Relaxed structures: MgCd3S4

Films of MgCd3S4 with (010) faces were cut to different thicknesses. Each has the bulk's composition, and bare surfaces. Indices refer to the conventional cell of the ordered crystal (P21/m). On the cubic axes of the simpler crystal in which Mg and Cd aren't told apart, (010) is of the type {110}. The in-plane lattice was held at the bulk's, and all atoms relaxed.

MgCd3S4 (P21/m), relaxed in PBEsol (VASP):
{"group": "P2_1/m", "cell": {"a": 6.558, "b": 3.787, "c": 12.559, "beta": 99.98}, "sites": [["Cd", "2e", 0.1245, 0.25, 0.1213], ["Cd", "2e", 0.1254, 0.75, 0.6258], ["Cd", "2e", 0.3743, 0.75, 0.3713], ["Mg", "2e", 0.3755, 0.25, 0.8758], ["S", "2e", 0.0061, 0.25, 0.7546], ["S", "2e", 0.251, 0.25, 0.4987], ["S", "2e", 0.2613, 0.75, 0.9976], ["S", "2e", 0.4963, 0.75, 0.7556]]}

The (010) surface of MgCd3S4 (P21/m), 3.8 Å film, relaxed in PBEsol (VASP):
16
Lattice="12.5585 0.0002 0 -1.1362 6.4587 0 0 0 14.8935" pbc="T T F"
S 8.911 3.244 6.35
S -0.292 1.706 6.353
S 5.429 4.868 6.36
S 1.942 6.34 6.351
Cd 7.73 0.834 6.917
Cd 4.244 2.386 6.982
Mg 0.849 4.014 7.019
Cd 10.037 5.689 6.959
Cd 1.386 0.77 7.935
Mg 10.573 2.445 7.874
Cd 7.179 4.073 7.912
Cd 3.693 5.625 7.977
S 9.48 0.119 8.543
S 5.993 1.591 8.534
S 2.511 3.215 8.544
S 11.715 4.753 8.541

The (010) surface of MgCd3S4 (P21/m), 5.7 Å film, relaxed in PBEsol (VASP):
24
Lattice="12.5585 0.0002 0 -1.1362 6.4587 0 0 0 16.787" pbc="T T F"
S 12.228 1.612 6.516
S 8.94 3.285 6.524
S 5.419 4.799 6.5
S 1.98 6.45 6.493
Cd 7.713 0.824 6.571
Cd 4.275 2.367 6.592
Cd 9.995 5.703 6.581
Mg 0.85 4.025 6.755
S 9.42 0.114 8.393
Cd 1.392 0.788 8.393
S 6.023 1.618 8.393
Mg 10.568 2.422 8.393
S 2.516 3.24 8.393
Cd 7.178 4.055 8.393
S 11.719 4.727 8.393
Cd 3.72 5.647 8.393
Mg 0.85 4.025 10.032
Cd 7.713 0.824 10.216
Cd 4.275 2.367 10.195
Cd 9.995 5.703 10.206
S 12.228 1.612 10.271
S 8.94 3.285 10.263
S 5.419 4.799 10.287
S 1.98 6.45 10.294

The (010) surface of MgCd3S4 (P21/m), 7.6 Å film, relaxed in PBEsol (VASP):
32
Lattice="12.5585 0.0002 0 -1.1362 6.4587 0 0 0 18.6805" pbc="T T F"
S 1.957 6.402 6.341
S 12.204 1.658 6.432
S 5.455 4.857 6.388
S 8.936 3.236 6.47
Cd 4.259 2.36 6.745
Cd 7.739 0.825 6.763
Cd 10.005 5.693 6.779
Mg 0.831 4.011 6.87
Cd 1.4 0.786 8.065
Cd 7.162 4.052 8.114
Cd 3.703 5.645 8.069
Mg 10.572 2.423 8.163
S 5.983 1.618 8.442
S 2.533 3.229 8.408
S 9.455 0.073 8.501
S -0.839 4.764 8.452
S -0.297 1.694 10.228
S 5.439 4.841 10.238
S 1.967 6.385 10.18
S 8.89 3.23 10.273
Mg 0.85 4.036 10.518
Cd 7.719 0.814 10.612
Cd 4.26 2.407 10.567
Cd 10.023 5.673 10.615
Mg 10.591 2.448 11.811
Cd 1.417 0.766 11.901
Cd 7.163 4.099 11.936
Cd 3.684 5.634 11.918
S 2.487 3.223 12.21
S -0.781 4.8 12.248
S 9.465 0.057 12.34
S 5.967 1.602 12.292

The (010) surface of MgCd3S4 (P21/m), 9.5 Å film, relaxed in PBEsol (VASP):
40
Lattice="12.5585 0.0002 0 -1.1362 6.4587 0 0 0 20.574" pbc="T T F"
S 1.964 6.442 6.45
S 12.227 1.637 6.508
S 8.936 3.266 6.516
S 5.418 4.817 6.457
Cd 7.724 0.831 6.616
Cd 4.245 2.379 6.653
Cd 10.032 5.689 6.657
Mg 0.845 4.008 6.81
Cd 3.709 5.648 8.245
Cd 1.399 0.791 8.27
Mg 10.566 2.426 8.299
Cd 7.164 4.055 8.257
S 9.437 0.089 8.379
S 6.004 1.609 8.372
S 2.515 3.25 8.411
S -0.82 4.74 8.415
Cd 7.709 0.817 10.287
S 12.231 1.633 10.287
Cd 4.272 2.402 10.287
S 8.929 3.245 10.287
Mg 0.852 4.027 10.287
S 5.451 4.813 10.287
Cd 10.005 5.67 10.287
S 1.975 6.443 10.287
S 9.437 0.089 12.195
S 6.004 1.609 12.202
S 2.515 3.25 12.163
S -0.82 4.74 12.159
Cd 1.399 0.791 12.304
Mg 10.566 2.426 12.274
Cd 7.164 4.055 12.317
Cd 3.709 5.648 12.329
Mg 0.845 4.008 13.764
Cd 4.245 2.379 13.921
Cd 10.032 5.689 13.917
Cd 7.724 0.831 13.958
S 12.227 1.637 14.066
S 8.936 3.266 14.058
S 5.418 4.817 14.117
S 1.964 6.442 14.124
